Relaxed structures: TiS2

A uniaxial stress strained TiS2 along [11-20]. Positive strain is tensile. The atoms and the rest of the lattice relaxed, so that the only stress is the imposed one.

TiS2 (P-3m1), relaxed in vdW-DF3-opt1 (Quantum ESPRESSO):
{"group": "P-3m1", "cell": {"a": 3.369, "c": 5.603}, "sites": [["S", "2d", "1/3", "2/3", 0.2543], ["Ti", "1a", 0, 0, 0]]}

TiS2 (P-3m1), -2% uniaxial strain along [11-20], relaxed in r2SCAN+D3(BJ) (our DFT code):
{"group": "C2/m", "cell": {"a": 5.917, "b": 3.336, "c": 5.719, "beta": 90.32}, "sites": [["S", "4i", 0.1668, 0.5, 0.7524], ["Ti", "2a", 0, 0, 0]]}

TiS2 (P-3m1), -2% uniaxial strain along [11-20], relaxed in rVV10 (our DFT code):
{"group": "C2/m", "cell": {"a": 5.981, "b": 3.371, "c": 5.75, "beta": 90.42}, "sites": [["S", "4i", 0.1664, 0.5, 0.7504], ["Ti", "2a", 0, 0, 0]]}

TiS2 (P-3m1), -2% uniaxial strain along [11-20], relaxed in LDA (VASP):
{"group": "C2/m", "cell": {"a": 5.764, "b": 3.248, "c": 5.467, "beta": 90.33}, "sites": [["S", "4i", 0.1671, 0.5, 0.7371], ["Ti", "2a", 0, 0, 0]]}

TiS2 (P-3m1), -2% uniaxial strain along [11-20], relaxed in vdW-DF3-opt1 (Quantum ESPRESSO):
{"group": "C2/m", "cell": {"a": 5.858, "b": 3.301, "c": 5.627, "beta": 90.4}, "sites": [["S", "4i", 0.1666, 0.5, 0.7448], ["Ti", "2a", 0, 0, 0]]}

TiS2 (P-3m1), -2% uniaxial strain along [11-20], relaxed in r2SCAN+rVV10 (VASP):
{"group": "C2/m", "cell": {"a": 5.932, "b": 3.344, "c": 5.741, "beta": 90.31}, "sites": [["S", "4i", 0.1669, 0.5, 0.7531], ["Ti", "2a", 0, 0, 0]]}

TiS2 (P-3m1), -2% uniaxial strain along [11-20], relaxed in HSE06+D3(BJ) (our DFT code):
{"group": "C2/m", "cell": {"a": 5.83, "b": 3.287, "c": 5.518, "beta": 90.3}, "sites": [["S", "4i", 0.1668, 0.5, 0.7436], ["Ti", "2a", 0, 0, 0]]}

TiS2 (P-3m1), -1% uniaxial strain along [11-20], relaxed in r2SCAN+D3(BJ) (our DFT code):
{"group": "C2/m", "cell": {"a": 5.906, "b": 3.37, "c": 5.708, "beta": 90.11}, "sites": [["S", "4i", 0.1669, 0.5, 0.7529], ["Ti", "2a", 0, 0, 0]]}

TiS2 (P-3m1), -1% uniaxial strain along [11-20], relaxed in rVV10 (our DFT code):
{"group": "C2/m", "cell": {"a": 5.97, "b": 3.406, "c": 5.734, "beta": 90.19}, "sites": [["S", "4i", 0.1666, 0.5, 0.7507], ["Ti", "2a", 0, 0, 0]]}

TiS2 (P-3m1), -1% uniaxial strain along [11-20], relaxed in LDA (VASP):
{"group": "C2/m", "cell": {"a": 5.752, "b": 3.281, "c": 5.459, "beta": 90.17}, "sites": [["S", "4i", 0.1668, 0.5, 0.7377], ["Ti", "2a", 0, 0, 0]]}

TiS2 (P-3m1), -1% uniaxial strain along [11-20], relaxed in vdW-DF3-opt1 (Quantum ESPRESSO):
{"group": "C2/m", "cell": {"a": 5.846, "b": 3.335, "c": 5.618, "beta": 90.19}, "sites": [["S", "4i", 0.1667, 0.5, 0.7453], ["Ti", "2a", 0, 0, 0]]}

TiS2 (P-3m1), -1% uniaxial strain along [11-20], relaxed in r2SCAN+rVV10 (VASP):
{"group": "C2/m", "cell": {"a": 5.922, "b": 3.378, "c": 5.73, "beta": 90.14}, "sites": [["S", "4i", 0.1668, 0.5, 0.7537], ["Ti", "2a", 0, 0, 0]]}

TiS2 (P-3m1), -1% uniaxial strain along [11-20], relaxed in HSE06+D3(BJ) (our DFT code):
{"group": "C2/m", "cell": {"a": 5.82, "b": 3.321, "c": 5.511, "beta": 90.16}, "sites": [["S", "4i", 0.1667, 0.5, 0.7442], ["Ti", "2a", 0, 0, 0]]}

TiS2 (P-3m1), +1% uniaxial strain along [11-20], relaxed in r2SCAN+D3(BJ) (our DFT code):
{"group": "C2/m", "cell": {"a": 5.883, "b": 3.438, "c": 5.687, "beta": 90.17}, "sites": [["S", "4i", 0.1667, 0.5, 0.246], ["Ti", "2a", 0, 0, 0]]}

TiS2 (P-3m1), +1% uniaxial strain along [11-20], relaxed in rVV10 (our DFT code):
{"group": "C2/m", "cell": {"a": 5.947, "b": 3.474, "c": 5.702, "beta": 90.16}, "sites": [["S", "4i", 0.1666, 0.5, 0.2486], ["Ti", "2a", 0, 0, 0]]}

TiS2 (P-3m1), +1% uniaxial strain along [11-20], relaxed in LDA (VASP):
{"group": "C2/m", "cell": {"a": 5.73, "b": 3.348, "c": 5.442, "beta": 90.18}, "sites": [["S", "4i", 0.1666, 0.5, 0.2611], ["Ti", "2a", 0, 0, 0]]}

TiS2 (P-3m1), +1% uniaxial strain along [11-20], relaxed in vdW-DF3-opt1 (Quantum ESPRESSO):
{"group": "C2/m", "cell": {"a": 5.824, "b": 3.402, "c": 5.589, "beta": 90.18}, "sites": [["S", "4i", 0.1666, 0.5, 0.2539], ["Ti", "2a", 0, 0, 0]]}

TiS2 (P-3m1), +1% uniaxial strain along [11-20], relaxed in r2SCAN+rVV10 (VASP):
{"group": "C2/m", "cell": {"a": 5.899, "b": 3.446, "c": 5.709, "beta": 90.16}, "sites": [["S", "4i", 0.1666, 0.5, 0.2453], ["Ti", "2a", 0, 0, 0]]}

TiS2 (P-3m1), +1% uniaxial strain along [11-20], relaxed in HSE06+D3(BJ) (our DFT code):
{"group": "C2/m", "cell": {"a": 5.799, "b": 3.388, "c": 5.496, "beta": 90.17}, "sites": [["S", "4i", "1/6", 0.5, 0.2545], ["Ti", "2a", 0, 0, 0]]}

TiS2 (P-3m1), +2% uniaxial strain along [11-20], relaxed in r2SCAN+D3(BJ) (our DFT code):
{"group": "C2/m", "cell": {"a": 5.872, "b": 3.472, "c": 5.676, "beta": 90.34}, "sites": [["S", "4i", 0.1667, 0.5, 0.2455], ["Ti", "2a", 0, 0, 0]]}

TiS2 (P-3m1), +2% uniaxial strain along [11-20], relaxed in rVV10 (our DFT code):
{"group": "C2/m", "cell": {"a": 5.935, "b": 3.509, "c": 5.688, "beta": 90.35}, "sites": [["S", "4i", 0.1667, 0.5, 0.2483], ["Ti", "2a", 0, 0, 0]]}

TiS2 (P-3m1), +2% uniaxial strain along [11-20], relaxed in LDA (VASP):
{"group": "C2/m", "cell": {"a": 5.719, "b": 3.381, "c": 5.432, "beta": 90.35}, "sites": [["S", "4i", 0.1664, 0.5, 0.2605], ["Ti", "2a", 0, 0, 0]]}

TiS2 (P-3m1), +2% uniaxial strain along [11-20], relaxed in vdW-DF3-opt1 (Quantum ESPRESSO):
{"group": "C2/m", "cell": {"a": 5.813, "b": 3.436, "c": 5.577, "beta": 90.34}, "sites": [["S", "4i", 0.1664, 0.5, 0.2535], ["Ti", "2a", 0, 0, 0]]}

TiS2 (P-3m1), +2% uniaxial strain along [11-20], relaxed in r2SCAN+rVV10 (VASP):
{"group": "C2/m", "cell": {"a": 5.887, "b": 3.481, "c": 5.698, "beta": 90.33}, "sites": [["S", "4i", 0.1667, 0.5, 0.2448], ["Ti", "2a", 0, 0, 0]]}

TiS2 (P-3m1), +2% uniaxial strain along [11-20], relaxed in HSE06+D3(BJ) (our DFT code):
{"group": "C2/m", "cell": {"a": 5.788, "b": 3.421, "c": 5.488, "beta": 90.34}, "sites": [["S", "4i", 0.1667, 0.5, 0.254], ["Ti", "2a", 0, 0, 0]]}

TiS2 (P-3m1), +2% uniaxial strain along [11-20], other dimensions held, relaxed in r2SCAN+D3(BJ) (our DFT code):
{"group": "C2/m", "cell": {"a": 5.895, "b": 3.472, "c": 5.695, "beta": 90.0}, "sites": [["S", "4i", 0.1656, 0.5, 0.7556], ["Ti", "2a", 0, 0, 0]]}

TiS2 (P-3m1), +2% uniaxial strain along [11-20], other dimensions held, relaxed in rVV10 (our DFT code):
{"group": "C2/m", "cell": {"a": 5.958, "b": 3.509, "c": 5.718, "beta": 90.0}, "sites": [["S", "4i", 0.1656, 0.5, 0.7533], ["Ti", "2a", 0, 0, 0]]}

TiS2 (P-3m1), +2% uniaxial strain along [11-20], other dimensions held, relaxed in LDA (VASP):
{"group": "C2/m", "cell": {"a": 5.741, "b": 3.381, "c": 5.451, "beta": 90.0}, "sites": [["S", "4i", 0.1653, 0.5, 0.7407], ["Ti", "2a", 0, 0, 0]]}

TiS2 (P-3m1), +2% uniaxial strain along [11-20], other dimensions held, relaxed in vdW-DF3-opt1 (Quantum ESPRESSO):
{"group": "C2/m", "cell": {"a": 5.835, "b": 3.436, "c": 5.603, "beta": 90.0}, "sites": [["S", "4i", 0.1654, 0.5, 0.748], ["Ti", "2a", 0, 0, 0]]}

TiS2 (P-3m1), +2% uniaxial strain along [11-20], other dimensions held, relaxed in r2SCAN+rVV10 (VASP):
{"group": "C2/m", "cell": {"a": 5.91, "b": 3.481, "c": 5.718, "beta": 90.0}, "sites": [["S", "4i", 0.1656, 0.5, 0.7564], ["Ti", "2a", 0, 0, 0]]}

TiS2 (P-3m1), +2% uniaxial strain along [11-20], other dimensions held, relaxed in HSE06+D3(BJ) (our DFT code):
{"group": "C2/m", "cell": {"a": 5.81, "b": 3.421, "c": 5.505, "beta": 90.0}, "sites": [["S", "4i", 0.1656, 0.5, 0.7471], ["Ti", "2a", 0, 0, 0]]}
